Ti4TaNbRu6 (Amm2)

This crystal was built from Ti2TaRu3 (Cmmm; itself made from TiRu by substitution) by replacing 50% of the Ta by Nb in an ordered pattern.

PBEsol: plane-wave DFT (GPAW), gave the structure
PET-OMAD-S: machine-learned potential, relaxed for itself
MS2: meta-GGA DFT (VASP), at the PBEsol geometry

Computing times, on virtual CPUs of a shared server
Method | k-points | One run
PBEsol (GPAW) | 6×6×11 | 5 min on 8 CPUs
MS2 (VASP) | 6×6×11 | not given
PET-OMAD-S | n/a | 1.1 s on 1 CPU
One run is the wall time to compute the 12-atom cell from scratch, at fixed geometry with those k-points, plus any analysis of its bands, orbitals and charges, which differs between methods.

The density of states is a broadened average over interpolated bands, and can be 20% or more from the value at the Fermi level itself. The orbitals' densities at the program's own Fermi level add up to more than the PBEsol density of states. Two such values in three are over 10% too low, and some by half. The k-mesh alone can make changes of about 3% in the density of states, so its trend here is hardly resolved.

data_Ti4TaNbRu6
_symmetry_space_group_name_H-M 'Amm2'
_symmetry_Int_Tables_number 38
_cell_length_a 3.082
_cell_length_b 6.153
_cell_length_c 18.463
_cell_angle_alpha 90
_cell_angle_beta 90
_cell_angle_gamma 90
loop_
_atom_site_label
_atom_site_fract_x
_atom_site_fract_y
_atom_site_fract_z
Ti1 0 0 0.3344
Ti2 0 0 0.6661
Ti3 0 0 0.4998
Ti4 0 0 0.9995
Ru1 0.5 0.2493 0.2496
Ru2 0.5 0.253 0.0822
Ru3 0.5 0.2461 0.4182
Nb1 0 0 0.8349
Ta1 0 0 0.1653

Method | Formation energy (eV/atom) | Volume per atom (Å³) | Bulk modulus (GPa) | Density of states within 0.4 eV of E_F (states/eV per atom)
PBEsol | −0.579 | 14.59 | n/a | 0.60
PET-OMAD-S | −0.587 | 14.61 | 221 | n/a
MS2 | n/a | n/a | n/a | 0.51

It has no band gap in PBEsol, and the states at the Fermi level are mainly Ru d and Ti d.

At 0 K, PET-OMAD-S finds no imaginary vibration in a supercell of 48 atoms.